Relaxed structures: Eu2AgAuAs2

A uniaxial stress strained Eu2AgAuAs2 along [1-100]. Positive strain is tensile. The atoms and the rest of the lattice relaxed, so that the only stress is the imposed one.

Eu2AgAuAs2 (P-6m2), spin-polarized, relaxed in PBEsol (VASP):
{"group": "P-6m2", "cell": {"a": 4.442, "c": 7.851}, "sites": [["Ag", "1e", "2/3", "1/3", 0], ["As", "1c", "1/3", "2/3", 0], ["As", "1f", "2/3", "1/3", 0.5], ["Au", "1d", "1/3", "2/3", 0.5], ["Eu", "2g", 0, 0, 0.2509]]}

Eu2AgAuAs2 (P-6m2), spin-polarized, relaxed in r2SCAN (VASP):
{"group": "P-6m2", "cell": {"a": 4.482, "c": 8.111}, "sites": [["Ag", "1e", "2/3", "1/3", 0], ["As", "1c", "1/3", "2/3", 0], ["As", "1f", "2/3", "1/3", 0.5], ["Au", "1d", "1/3", "2/3", 0.5], ["Eu", "2g", 0, 0, 0.2512]]}

Eu2AgAuAs2 (P-6m2), +1% uniaxial strain along [1-100], spin-polarized, relaxed in PBEsol (VASP):
{"group": "Amm2", "cell": {"a": 7.816, "b": 4.427, "c": 7.77}, "sites": [["Ag", "2b", 0.5, 0, 0.3334], ["As", "2a", 0, 0, 0.3345], ["As", "2b", 0.5, 0, 0.6654], ["Au", "2a", 0, 0, 0.6665], ["Eu", "4c", 0.249, 0, 0.0001]]}

Eu2AgAuAs2 (P-6m2), +2% uniaxial strain along [1-100], spin-polarized, relaxed in PBEsol (VASP):
{"group": "Amm2", "cell": {"a": 7.786, "b": 4.413, "c": 7.846}, "sites": [["Ag", "2b", 0.5, 0, 0.3332], ["As", "2a", 0, 0, 0.3358], ["As", "2b", 0.5, 0, 0.664], ["Au", "2a", 0, 0, 0.6665], ["Eu", "4c", 0.2489, 0, 0.0002]]}

Eu2AgAuAs2 (P-6m2), +3% uniaxial strain along [1-100], spin-polarized, relaxed in PBEsol (VASP):
{"group": "Amm2", "cell": {"a": 7.761, "b": 4.398, "c": 7.923}, "sites": [["Ag", "2b", 0.5, 0, 0.333], ["As", "2a", 0, 0, 0.3371], ["As", "2b", 0.5, 0, 0.6626], ["Au", "2a", 0, 0, 0.6666], ["Eu", "4c", 0.2489, 0, 0.0004]]}

Eu2AgAuAs2 (P-6m2), +3% uniaxial strain along [1-100], spin-polarized, relaxed in r2SCAN (VASP):
{"group": "Amm2", "cell": {"a": 8.044, "b": 4.433, "c": 7.997}, "sites": [["Ag", "2b", 0.5, 0, 0.3332], ["As", "2a", 0, 0, 0.3372], ["As", "2b", 0.5, 0, 0.6624], ["Au", "2a", 0, 0, 0.6663], ["Eu", "4c", 0.2487, 0, 0.0005]]}

Eu2AgAuAs2 (P-6m2), +3% uniaxial strain along [1-100], other dimensions held, spin-polarized, relaxed in PBEsol (VASP):
{"group": "Amm2", "cell": {"a": 7.849, "b": 4.441, "c": 7.923}, "sites": [["Ag", "2b", 0.5, 0, 0.333], ["As", "2a", 0, 0, 0.3362], ["As", "2b", 0.5, 0, 0.6635], ["Au", "2a", 0, 0, 0.6666], ["Eu", "4c", 0.2486, 0, 0.0003]]}
